Tetragonal Sr2BiAsO6 from first principles

This crystal was built from Sr2BiVO6 (I4/m; itself made from SrTiO3 by substitution) by replacing V by As.

Method
We optimised the atoms and lattice with plane-wave PBE in Quantum ESPRESSO, keeping the symmetry. For comparison we relaxed it with the machine-learned potential MACE-MPA-0+D3(BJ).

Computing times, on virtual CPUs of a shared server
Method | k-points | One run
PBE (Quantum ESPRESSO) | 6×6×6 | 2.4 min on 6 CPUs
MACE-MPA-0+D3(BJ) | n/a | under 1 s on 1 CPU
One run is the wall time to compute the 10-atom cell from scratch, at fixed geometry with those k-points, plus any analysis of its bands, orbitals and charges, which differs between methods.

A machine-learned potential finds that this structure, once disturbed, distorts and gains at least 15 meV per atom. Spin-orbit coupling is left out of the properties listed below, though the crystal holds Bi.

Structure
The crystal is tetragonal (I4/m). Its primitive cell in fractional coordinates:
a, b, c = 5.857, 5.857, 5.857 Å; α, β, γ = 120.86°, 120.86°, 88.52°
O 0.8417 0.2837 0.1254
O 0.2837 0.1583 0.4419
O 0.7163 0.8417 0.5581
O 0.1583 0.7163 0.8746
O 0.7746 0.7746 0
O 0.2254 0.2254 0
As 0 0 0
Sr 0.75 0.25 0.5
Sr 0.25 0.75 0.5
Bi 0.5 0.5 0

Sr has 8 O at 2.61 to 2.90 Å; Bi has 6 O at 2.30 to 2.34 Å; As has 6 O at 1.88 to 1.89 Å.

Properties
Band gap (eV): PBE gives 1.64
Formation energy (eV/atom): PBE gives −1.886
Volume per atom (Å³): PBE gives 14.02, MACE-MPA-0+D3(BJ) gives 13.84

In PBE the gap is indirect; the valence edge is mainly O p; the conduction edge is mainly O p, Bi p and As s.

Stability
At 0 K, MACE-MPA-0+D3(BJ) finds it unstable, with imaginary vibration at the zone centre (down to 79i cm⁻¹).